Relaxed structures: PbCdSnS3

One point defect at a time was put into PbCdSnS3: Cd-on-Sn antisite; S-on-Pb antisite; Cd-on-Pb antisite. The perfect cell has 24 atoms. Its lattice was held, and the atoms relaxed.

PbCdSnS3 (P3m1), relaxed in SOGGA (VASP):
{"group": "P3m1", "cell": {"a": 4.018, "c": 9.727}, "sites": [["Cd", "1c", "2/3", "1/3", 0.3307], ["Pb", "1b", "1/3", "2/3", 0.6606], ["S", "1a", 0, 0, 0.4762], ["S", "1b", "1/3", "2/3", 0.1808], ["S", "1c", "2/3", "1/3", 0.8411], ["Sn", "1a", 0, 0, 0.0107]]}

A neutral Cd-on-Sn antisite in PbCdSnS3 (P3m1), 24-atom cell, relaxed in HSE06 (our DFT code):
{"group": "P3m1", "cell": {"a": 8.143, "c": 9.928}, "sites": [["Cd", "1a", 0, 0, 0.0111], ["Cd", "1b", "1/3", "2/3", 0.3337], ["Cd", "3d", 0.3297, 0.1648, 0.3304], ["Pb", "1c", "2/3", "1/3", 0.6571], ["Pb", "3d", 0.1658, 0.3317, 0.6648], ["S", "1a", 0, 0, 0.4785], ["S", "1b", "1/3", "2/3", 0.839], ["S", "1c", "2/3", "1/3", 0.178], ["S", "3d", 0.1613, 0.3227, 0.1753], ["S", "3d", 0.3237, 0.1619, 0.8438], ["S", "3d", 0.501, 0.002, 0.4752], ["Sn", "3d", 0.5005, 0.0011, 0.0114]]}

A neutral Cd-on-Sn antisite in PbCdSnS3 (P3m1), 24-atom cell, relaxed in PBEsol (our DFT code):
{"group": "P3m1", "cell": {"a": 8.065, "c": 9.792}, "sites": [["Cd", "1a", 0, 0, 0.0107], ["Cd", "1b", "1/3", "2/3", 0.3298], ["Cd", "3d", 0.3313, 0.1656, 0.3295], ["Pb", "1c", "2/3", "1/3", 0.6599], ["Pb", "3d", 0.1661, 0.3322, 0.6625], ["S", "1a", 0, 0, 0.4775], ["S", "1b", "1/3", "2/3", 0.8411], ["S", "1c", "2/3", "1/3", 0.181], ["S", "3d", 0.1611, 0.3222, 0.1763], ["S", "3d", 0.3245, 0.1623, 0.8454], ["S", "3d", 0.5004, 0.0007, 0.4752], ["Sn", "3d", 0.5003, 0.0006, 0.011]]}

A neutral Cd-on-Sn antisite in PbCdSnS3 (P3m1), 24-atom cell, relaxed in r2SCAN (our DFT code):
{"group": "P3m1", "cell": {"a": 8.141, "c": 9.941}, "sites": [["Cd", "1b", "1/3", "2/3", 0.0112], ["Cd", "1c", "2/3", "1/3", 0.3313], ["Cd", "3d", 0.1681, 0.3362, 0.3297], ["Pb", "1a", 0, 0, 0.658], ["Pb", "3d", 0.0015, 0.5007, 0.6638], ["S", "1a", 0, 0, 0.1792], ["S", "1b", "1/3", "2/3", 0.4783], ["S", "1c", "2/3", "1/3", 0.8402], ["S", "3d", 0.0104, 0.5052, 0.1757], ["S", "3d", 0.1714, 0.3428, 0.8451], ["S", "3d", 0.3318, 0.1659, 0.4755], ["Sn", "3d", 0.3324, 0.1662, 0.0109]]}

A neutral Cd-on-Sn antisite in PbCdSnS3 (P3m1), 24-atom cell, relaxed in SOGGA (VASP):
{"group": "P3m1", "cell": {"a": 8.035, "c": 9.727}, "sites": [["Cd", "1a", 0, 0, 0.0102], ["Cd", "1b", "1/3", "2/3", 0.3285], ["Cd", "3d", 0.3315, 0.1658, 0.3295], ["Pb", "1c", "2/3", "1/3", 0.6602], ["Pb", "3d", 0.1662, 0.3324, 0.6624], ["S", "1a", 0, 0, 0.4777], ["S", "1b", "1/3", "2/3", 0.8417], ["S", "1c", "2/3", "1/3", 0.181], ["S", "3d", 0.1613, 0.3225, 0.1761], ["S", "3d", 0.3251, 0.1625, 0.8457], ["S", "3d", 0.5002, 0.0004, 0.4756], ["Sn", "3d", 0.5003, 0.0006, 0.011]]}

A neutral S-on-Pb antisite in PbCdSnS3 (P3m1), 24-atom cell, relaxed in HSE06 (our DFT code):
24
Lattice="8.1432 0 0 -4.0716 7.0522 0 0 0 9.9276" pbc="T T T"
Sn 0.1 0.001 0.128
Sn 2.119 3.372 0.204
S 1.505 5.701 1.363
S 4.351 1.945 1.688
S -2.351 5.678 1.722
S 0.121 2.167 1.788
Cd -0.055 4.603 3.325
Cd 1.975 1.181 3.355
Cd 6.118 1.247 3.391
Cd 4.161 4.762 3.448
S 2.137 3.601 4.385
S -0.17 6.943 4.626
S 7.894 0.007 4.688
S 6.057 3.532 4.801
Pb 1.957 5.76 6.431
Pb -2.251 5.953 6.38
Pb 4.045 2.37 6.517
S 0.604 3.396 8.044
S 5.964 1.067 8.178
S 4.078 4.577 8.277
S -0.394 5.175 8.313
S 2.297 0.826 8.681
Sn 4.406 0.213 9.839
Sn -2.083 3.616 9.923

A neutral S-on-Pb antisite in PbCdSnS3 (P3m1), 24-atom cell, relaxed in PBEsol (our DFT code):
24
Lattice="8.065 0 0 -4.0325 6.9845 0 0 0 9.7915" pbc="T T T"
Sn -2.003 3.498 0.036
Sn -3.98 6.927 0.067
Sn 2.112 3.326 0.19
S 1.638 5.677 1.418
S 4.239 2.018 1.71
S 0.022 2.231 1.735
S -2.187 5.699 1.731
Cd -0.052 4.547 3.248
Cd 1.912 1.12 3.265
Cd 6.024 1.201 3.34
Cd 4.157 4.681 3.352
S 2.137 3.528 4.336
S -0.138 6.892 4.583
S 3.806 6.979 4.582
S 6.03 3.48 4.742
Pb -2.263 5.894 6.27
Pb 3.996 2.314 6.402
Pb 1.932 5.674 6.368
S 0.567 3.357 7.906
S 5.95 1.072 8.146
S 4 4.57 8.198
S -0.417 5.163 8.209
S 2.232 0.884 8.464
Sn 4.301 0.184 9.768

A neutral S-on-Pb antisite in PbCdSnS3 (P3m1), 24-atom cell, relaxed in r2SCAN (our DFT code):
24
Lattice="8.1414 0 0 -4.0707 7.0507 0 0 0 9.9408" pbc="T T T"
Sn 6.056 3.609 0.008
Sn -3.973 7.043 0.113
Sn 2.118 3.369 0.196
S 1.552 5.717 1.397
S 4.318 1.97 1.705
S -2.315 5.696 1.744
S 0.09 2.194 1.783
Cd 1.962 1.163 3.341
Cd -0.06 4.586 3.309
Cd 6.109 1.222 3.376
Cd 4.159 4.736 3.43
S 2.137 3.585 4.405
S -0.153 6.939 4.637
S 7.904 0.005 4.681
S 6.064 3.52 4.818
Pb 1.958 5.756 6.438
Pb -2.256 5.953 6.373
Pb 4.048 2.361 6.513
S 0.604 3.407 8.034
S 5.978 1.076 8.211
S 4.074 4.586 8.309
S -0.409 5.182 8.34
S 2.282 0.849 8.683
Sn 4.396 0.203 9.866

A neutral S-on-Pb antisite in PbCdSnS3 (P3m1), 24-atom cell, relaxed in SOGGA (VASP):
24
Lattice="8.0352 0 0 -4.0176 6.9587 0 0 0 9.7272" pbc="T T T"
Sn 4.262 0.179 0.002
Sn -1.984 3.47 0.023
Sn -3.979 6.9 0.061
Sn 2.105 3.31 0.19
S 1.654 5.664 1.424
S 4.214 2.039 1.708
S 0.009 2.232 1.711
S -2.134 5.705 1.708
Cd 1.909 1.106 3.229
Cd -0.058 4.528 3.223
Cd 5.997 1.183 3.315
Cd 4.155 4.656 3.313
S 2.128 3.508 4.308
S 3.803 6.948 4.545
S -0.128 6.866 4.565
S 6.014 3.461 4.72
Pb -2.263 5.863 6.228
Pb 1.924 5.651 6.326
Pb 3.961 2.3 6.36
S 0.556 3.344 7.854
S 5.92 1.067 8.111
S 3.979 4.555 8.153
S -0.408 5.152 8.152
S 2.218 0.893 8.401

A neutral Cd-on-Pb antisite in PbCdSnS3 (P3m1), 24-atom cell, relaxed in HSE06 (our DFT code):
{"group": "P3m1", "cell": {"a": 8.143, "c": 9.928}, "sites": [["Cd", "1a", 0, 0, 0.6592], ["Cd", "1c", "2/3", "1/3", 0.3359], ["Cd", "3d", 0.1649, 0.3297, 0.3332], ["Pb", "3d", 0.0013, 0.5007, 0.66], ["S", "1a", 0, 0, 0.1767], ["S", "1b", "1/3", "2/3", 0.4835], ["S", "1c", "2/3", "1/3", 0.8378], ["S", "3d", 0.0088, 0.5044, 0.1852], ["S", "3d", 0.1551, 0.3101, 0.83], ["S", "3d", 0.3216, 0.1608, 0.4835], ["Sn", "1b", "1/3", "2/3", 0.0312], ["Sn", "3d", 0.3257, 0.1628, 0]]}

A neutral Cd-on-Pb antisite in PbCdSnS3 (P3m1), 24-atom cell, relaxed in PBEsol (our DFT code):
{"group": "P3m1", "cell": {"a": 8.065, "c": 9.792}, "sites": [["Cd", "1a", 0, 0, 0.6578], ["Cd", "1c", "2/3", "1/3", 0.334], ["Cd", "3d", 0.1658, 0.3315, 0.3327], ["Pb", "3d", 0.0005, 0.5002, 0.6604], ["S", "1a", 0, 0, 0.1806], ["S", "1b", "1/3", "2/3", 0.4779], ["S", "1c", "2/3", "1/3", 0.8406], ["S", "3d", 0.0037, 0.5018, 0.1827], ["S", "3d", 0.158, 0.3161, 0.8324], ["S", "3d", 0.3196, 0.1598, 0.484], ["Sn", "1b", "1/3", "2/3", 0.014], ["Sn", "3d", 0.3297, 0.1648, 0.0062]]}

A neutral Cd-on-Pb antisite in PbCdSnS3 (P3m1), 24-atom cell, relaxed in r2SCAN (our DFT code):
{"group": "P3m1", "cell": {"a": 8.141, "c": 9.941}, "sites": [["Cd", "1a", 0, 0, 0.6577], ["Cd", "1c", "2/3", "1/3", 0.3357], ["Cd", "3d", 0.1649, 0.3298, 0.3332], ["Pb", "3d", 0.0015, 0.5007, 0.6604], ["S", "1a", 0, 0, 0.1773], ["S", "1b", "1/3", "2/3", 0.4824], ["S", "1c", "2/3", "1/3", 0.8388], ["S", "3d", 0.0083, 0.5042, 0.1847], ["S", "3d", 0.155, 0.31, 0.8302], ["S", "3d", 0.3214, 0.1607, 0.4835], ["Sn", "1b", "1/3", "2/3", 0.0297], ["Sn", "3d", 0.3261, 0.1631, 0.0007]]}

A neutral Cd-on-Pb antisite in PbCdSnS3 (P3m1), 24-atom cell, relaxed in SOGGA (VASP):
{"group": "P3m1", "cell": {"a": 8.035, "c": 9.727}, "sites": [["Cd", "1a", 0, 0, 0.6578], ["Cd", "1c", "2/3", "1/3", 0.3344], ["Cd", "3d", 0.166, 0.332, 0.3323], ["Pb", "3d", 0.0003, 0.5002, 0.6607], ["S", "1a", 0, 0, 0.1805], ["S", "1b", "1/3", "2/3", 0.4775], ["S", "1c", "2/3", "1/3", 0.8411], ["S", "3d", 0.0029, 0.5015, 0.1818], ["S", "3d", 0.1584, 0.3168, 0.833], ["S", "3d", 0.3198, 0.1599, 0.4841], ["Sn", "1b", "1/3", "2/3", 0.0115], ["Sn", "3d", 0.3301, 0.1651, 0.0071]]}
